Relaxed structures: Na2HCl

In strained Na2HCl, one Cl atom in 9 was replaced by O, S or Se. All runs used one cell of 36 atoms, in which the atoms and the lattice normal to the strained plane relaxed.

Na2HCl (C2/m), under +0.5% of biaxial strain in the (10-10) plane ({211} on the underlying cubic axes), relaxed in PBE (VASP):
{"group": "C2/m", "cell": {"a": 6.51, "b": 3.794, "c": 6.563, "beta": 109.15}, "sites": [["Cl", "2d", 0, 0.5, 0.5], ["H", "2a", 0, 0, 0], ["Na", "4i", 0.2426, 0.5, 0.2221]]}

O substituting for Cl in Na2HCl (C2/m), under +0.5% of biaxial strain in the (10-10) plane ({211} on the underlying cubic axes), 1 in 9, spin-polarized, relaxed in PBE (VASP):
{"group": "C2/m", "cell": {"a": 12.59, "b": 11.383, "c": 10.536, "beta": 116.04}, "sites": [["Cl", "4g", 0, 0.3334, 0], ["Cl", "4i", 0.1631, 0.5, 0.3335], ["Cl", "8j", 0.1665, 0.1655, 0.3286], ["H", "2c", 0, 0, 0.5], ["H", "4h", 0, 0.333, 0.5], ["H", "4i", 0.1753, 0.5, 0.8401], ["H", "8j", 0.1572, 0.1564, 0.8295], ["Na", "4i", 0.0123, 0, 0.752], ["Na", "4i", 0.1548, 0.5, 0.5899], ["Na", "4i", 0.1802, 0.5, 0.0801], ["Na", "8j", 0.0149, 0.3305, 0.7459], ["Na", "8j", 0.1551, 0.1471, 0.061], ["Na", "8j", 0.1553, 0.1642, 0.5893], ["O", "2a", 0, 0, 0]]}

S substituting for Cl in Na2HCl (C2/m), under +0.5% of biaxial strain in the (10-10) plane ({211} on the underlying cubic axes), 1 in 9, spin-polarized, relaxed in PBE (VASP):
{"group": "C2/m", "cell": {"a": 12.609, "b": 11.383, "c": 10.673, "beta": 115.03}, "sites": [["Cl", "4h", 0, 0.3263, 0.5], ["Cl", "4i", 0.1666, 0.5, 0.8308], ["Cl", "8j", 0.169, 0.1668, 0.836], ["H", "2a", 0, 0, 0], ["H", "4g", 0, 0.3335, 0], ["H", "4i", 0.1604, 0.5, 0.3313], ["H", "8j", 0.1676, 0.1691, 0.3325], ["Na", "4i", 0.0101, 0, 0.2451], ["Na", "4i", 0.1534, 0.5, 0.0852], ["Na", "4i", 0.1759, 0.5, 0.5767], ["Na", "8j", 0.0096, 0.3322, 0.2447], ["Na", "8j", 0.1547, 0.1662, 0.0878], ["Na", "8j", 0.1867, 0.1644, 0.5849], ["S", "2c", 0, 0, 0.5]]}

Se substituting for Cl in Na2HCl (C2/m), under +0.5% of biaxial strain in the (10-10) plane ({211} on the underlying cubic axes), 1 in 9, spin-polarized, relaxed in PBE (VASP):
{"group": "C2/m", "cell": {"a": 12.607, "b": 11.383, "c": 10.737, "beta": 114.81}, "sites": [["Cl", "4h", 0, 0.3253, 0.5], ["Cl", "4i", 0.1674, 0.5, 0.83], ["Cl", "8j", 0.169, 0.1666, 0.8379], ["H", "2a", 0, 0, 0], ["H", "4g", 0, 0.3343, 0], ["H", "4i", 0.1579, 0.5, 0.3298], ["H", "8j", 0.1678, 0.1713, 0.3293], ["Na", "4i", 0.0103, 0, 0.2384], ["Na", "4i", 0.1527, 0.5, 0.0832], ["Na", "4i", 0.1765, 0.5, 0.5768], ["Na", "8j", 0.0089, 0.3324, 0.2451], ["Na", "8j", 0.1548, 0.1675, 0.0876], ["Na", "8j", 0.1923, 0.1681, 0.5913], ["Se", "2c", 0, 0, 0.5]]}
